Relaxed structures: Rb2AuCl

Films of Rb2AuCl with (10-10) faces were cut to different thicknesses. Each has the bulk's composition, and bare surfaces. Indices refer to the conventional cell of the ordered crystal (R-3m). The in-plane lattice was held at the bulk's, and all atoms relaxed.

Rb2AuCl (R-3m), relaxed in r2SCAN+D3(BJ):
{"group": "R-3m", "cell": {"a": 4.707, "c": 23.676}, "sites": [["Au", "3a", 0, 0, 0], ["Cl", "3b", 0, 0, 0.5], ["Rb", "6c", 0, 0, 0.245]]}

The (10-10) surface of Rb2AuCl (R-3m), 5.4 Å film, relaxed in HSE06:
16
Lattice="4.8359 0 0 0 24.2369 0 0 0 17.0657" pbc="T T F"
Au 0 15.601 6.5
Rb 2.418 13.115 6.574
Au 2.418 9.641 7.006
Rb 2.418 0.928 7.148
Cl 0 3.132 7.272
Rb 2.418 18.541 7.48
Cl 2.418 21.886 7.489
Rb 2.418 5.965 7.672
Rb 0 10.193 9.393
Cl 0 18.508 9.577
Rb 0 21.854 9.586
Cl 2.418 13.026 9.794
Rb 0 15.23 9.918
Au 0 6.517 10.06
Rb 0 3.043 10.492
Au 2.418 0.557 10.566

The (10-10) surface of Rb2AuCl (R-3m), 5.4 Å film, relaxed in PBEsol:
16
Lattice="4.6946 0 0 0 23.692 0 0 0 17.0657" pbc="T T F"
Rb 2.347 12.799 6.648
Au 0 15.249 6.644
Rb 2.347 0.92 7.125
Au 2.347 9.427 7.114
Cl 0 3.128 7.258
Rb 2.347 18.086 7.476
Cl 2.347 21.399 7.492
Rb 2.347 5.856 7.633
Rb 0 9.938 9.433
Cl 0 18.087 9.574
Rb 0 21.401 9.59
Cl 2.347 12.667 9.807
Rb 0 14.874 9.941
Au 0 6.368 9.952
Au 2.347 0.546 10.422
Rb 0 2.996 10.418

The (10-10) surface of Rb2AuCl (R-3m), 5.4 Å film, relaxed in r2SCAN:
16
Lattice="4.7598 0 0 0 23.8775 0 0 0 17.0657" pbc="T T F"
Rb 2.38 12.883 6.609
Au 0 15.366 6.636
Rb 2.38 0.929 7.083
Au 2.38 9.476 7.084
Cl 0 3.17 7.248
Rb 2.38 18.214 7.461
Cl 2.38 21.558 7.465
Rb 2.38 5.898 7.619
Rb 0 10.021 9.447
Cl 0 18.238 9.601
Rb 0 21.581 9.605
Cl 2.38 12.748 9.817
Au 0 6.443 9.982
Rb 0 14.989 9.983
Au 2.38 0.553 10.429
Rb 0 3.035 10.457

The (10-10) surface of Rb2AuCl (R-3m), 5.4 Å film, relaxed in r2SCAN+D3(BJ):
16
Lattice="4.7063 0 0 0 23.6804 0 0 0 17.0657" pbc="T T F"
Rb 2.353 12.757 6.595
Au 0 15.247 6.645
Rb 2.353 0.926 7.08
Au 2.353 9.379 7.067
Cl 0 3.176 7.262
Rb 2.353 18.06 7.447
Cl 2.353 21.381 7.454
Rb 2.353 5.849 7.612
Rb 0 9.938 9.453
Cl 0 18.087 9.612
Rb 0 21.408 9.619
Cl 2.353 12.611 9.804
Au 0 6.408 9.999
Rb 0 14.861 9.986
Au 2.353 0.54 10.421
Rb 0 3.03 10.47

The (10-10) surface of Rb2AuCl (R-3m), 6.8 Å film, relaxed in HSE06:
20
Lattice="4.8359 0 0 0 24.2369 0 0 0 18.421" pbc="T T F"
Cl 2.418 20.939 5.745
Au 2.418 9.74 5.816
Rb 2.418 13.068 6.14
Au 0 15.525 6.796
Rb 2.418 18.118 7.046
Rb 0 22.308 6.963
Rb 2.418 3.289 7.921
Rb 0 9.912 8.21
Cl 0 19.688 9.101
Au 2.418 0 9.21
Cl 2.418 12.118 9.21
Cl 0 4.548 9.32
Rb 0 14.325 10.211
Rb 2.418 20.947 10.5
Rb 2.418 6.119 11.375
Rb 0 1.929 11.458
Au 0 8.712 11.625
Rb 2.418 11.169 12.281
Au 2.418 14.496 12.605
Cl 2.418 3.298 12.676

The (10-10) surface of Rb2AuCl (R-3m), 6.8 Å film, relaxed in PBEsol:
20
Lattice="4.6946 0 0 0 23.692 0 0 0 18.421" pbc="T T F"
Cl 2.347 20.476 5.848
Au 2.347 9.579 5.903
Rb 2.347 12.804 6.197
Au 0 15.172 6.896
Rb 2.347 17.678 7.113
Rb 0 21.858 7.075
Rb 2.347 3.178 7.936
Rb 0 9.679 8.232
Cl 0 19.217 9.101
Au 2.347 0 9.21
Cl 2.347 11.846 9.21
Cl 0 4.475 9.32
Rb 0 14.013 10.189
Rb 2.347 20.514 10.485
Rb 0 1.834 11.346
Rb 2.347 6.014 11.308
Au 0 8.52 11.525
Rb 2.347 10.888 12.224
Au 2.347 14.113 12.518
Cl 2.347 3.216 12.573

The (10-10) surface of Rb2AuCl (R-3m), 6.8 Å film, relaxed in r2SCAN:
20
Lattice="4.7598 0 0 0 23.8775 0 0 0 18.421" pbc="T T F"
Cl 2.38 20.659 5.799
Au 2.38 9.596 5.866
Rb 2.38 12.881 6.146
Au 0 15.273 6.866
Rb 2.38 17.823 7.074
Rb 0 22.047 7.056
Rb 2.38 3.236 7.901
Rb 0 9.746 8.227
Cl 0 19.363 9.076
Au 2.38 0 9.21
Cl 2.38 11.939 9.21
Cl 0 4.514 9.345
Rb 0 14.132 10.194
Rb 2.38 20.642 10.52
Rb 2.38 6.055 11.347
Rb 0 1.831 11.365
Au 0 8.605 11.555
Rb 2.38 10.996 12.275
Cl 2.38 3.218 12.622
Au 2.38 14.282 12.555

The (10-10) surface of Rb2AuCl (R-3m), 6.8 Å film, relaxed in r2SCAN+D3(BJ):
20
Lattice="4.7063 0 0 0 23.6804 0 0 0 18.421" pbc="T T F"
Cl 2.353 20.493 5.763
Au 2.353 9.43 5.911
Rb 2.353 12.719 6.136
Au 0 15.125 6.836
Rb 2.353 17.673 7.052
Rb 0 21.87 7.068
Rb 2.353 3.24 7.859
Rb 0 9.623 8.275
Cl 0 19.184 9.07
Au 2.353 0 9.21
Cl 2.353 11.84 9.21
Cl 0 4.496 9.351
Rb 0 14.057 10.146
Rb 2.353 20.441 10.562
Rb 0 1.81 11.353
Rb 2.353 6.008 11.369
Au 0 8.556 11.585
Rb 2.353 10.962 12.285
Au 2.353 14.25 12.51
Cl 2.353 3.188 12.658

The (10-10) surface of Rb2AuCl (R-3m), 8.1 Å film, relaxed in HSE06:
24
Lattice="4.8359 0 0 0 24.2369 0 0 0 19.7762" pbc="T T F"
Cl 2.418 20.214 5.052
Rb 0 21.923 5.78
Rb 2.418 3.696 6.524
Au 2.418 0.461 7.339
Rb 2.418 18.127 7.422
Au 2.418 9.428 7.926
Cl 0 4.642 8.223
Rb 2.418 13.548 8.31
Cl 0 20.143 8.577
Au 0 15.846 9.178
Rb 2.418 22.041 9.652
Rb 2.418 6.427 9.823
Rb 0 1.652 9.953
Rb 0 10.274 10.125
Au 2.418 16.47 10.599
Cl 2.418 12.173 11.2
Rb 0 18.768 11.466
Cl 2.418 3.437 11.554
Au 0 22.888 11.85
Au 0 7.618 12.437
Rb 0 14.189 12.355
Rb 0 4.383 13.252
Rb 2.418 10.393 13.996
Cl 0 12.102 14.724

The (10-10) surface of Rb2AuCl (R-3m), 8.1 Å film, relaxed in PBEsol:
24
Lattice="4.6946 0 0 0 23.692 0 0 0 19.7762" pbc="T T F"
Cl 2.347 19.797 5.15
Rb 0 21.515 5.902
Rb 2.347 3.559 6.595
Au 2.347 0.432 7.43
Rb 2.347 17.653 7.426
Au 2.347 9.312 8.054
Cl 0 4.537 8.285
Rb 2.347 13.216 8.344
Cl 0 19.625 8.546
Au 0 15.499 9.225
Rb 2.347 21.5 9.576
Rb 2.347 6.341 9.813
Rb 0 1.556 9.964
Rb 0 10.089 10.2
Au 2.347 16.09 10.552
Cl 2.347 11.965 11.23
Rb 0 18.373 11.433
Cl 2.347 3.36 11.491
Au 0 22.277 11.722
Au 0 7.465 12.347
Rb 0 13.937 12.35
Rb 0 4.338 13.181
Rb 2.347 10.074 13.874
Cl 0 11.792 14.626

The (10-10) surface of Rb2AuCl (R-3m), 8.1 Å film, relaxed in r2SCAN:
24
Lattice="4.7598 0 0 0 23.8775 0 0 0 19.7762" pbc="T T F"
Cl 2.38 19.988 5.125
Rb 0 21.732 5.877
Rb 2.38 3.63 6.533
Au 2.38 0.45 7.404
Rb 2.38 17.786 7.404
Au 2.38 9.356 8.022
Cl 0 4.578 8.273
Rb 2.38 13.313 8.321
Cl 0 19.784 8.538
Au 0 15.609 9.177
Rb 2.38 21.667 9.58
Rb 2.38 6.369 9.832
Rb 0 1.59 9.944
Rb 0 10.17 10.196
Au 2.38 16.228 10.599
Cl 2.38 12.053 11.238
Cl 2.38 3.382 11.504
Rb 0 18.524 11.456
Au 0 22.481 11.754
Au 0 7.51 12.372
Rb 0 14.051 12.372
Rb 0 4.33 13.243
Rb 2.38 10.105 13.899
Cl 0 11.849 14.652

The (10-10) surface of Rb2AuCl (R-3m), 8.1 Å film, relaxed in r2SCAN+D3(BJ):
24
Lattice="4.7063 0 0 0 23.6804 0 0 0 19.7762" pbc="T T F"
Cl 2.353 19.812 5.123
Rb 0 21.573 5.892
Rb 2.353 3.631 6.509
Au 2.353 0.458 7.399
Rb 2.353 17.623 7.402
Au 2.353 9.26 8.003
Cl 0 4.551 8.282
Rb 2.353 13.171 8.301
Cl 0 19.625 8.545
Au 0 15.47 9.165
Rb 2.353 21.507 9.583
Rb 2.353 6.312 9.847
Rb 0 1.581 9.929
Rb 0 10.067 10.194
Au 2.353 16.104 10.612
Cl 2.353 11.949 11.232
Cl 2.353 3.343 11.495
Rb 0 18.403 11.475
Au 0 22.313 11.773
Au 0 7.435 12.377
Rb 0 13.951 12.374
Rb 0 4.263 13.267
Rb 2.353 10.001 13.884
Cl 0 11.762 14.653
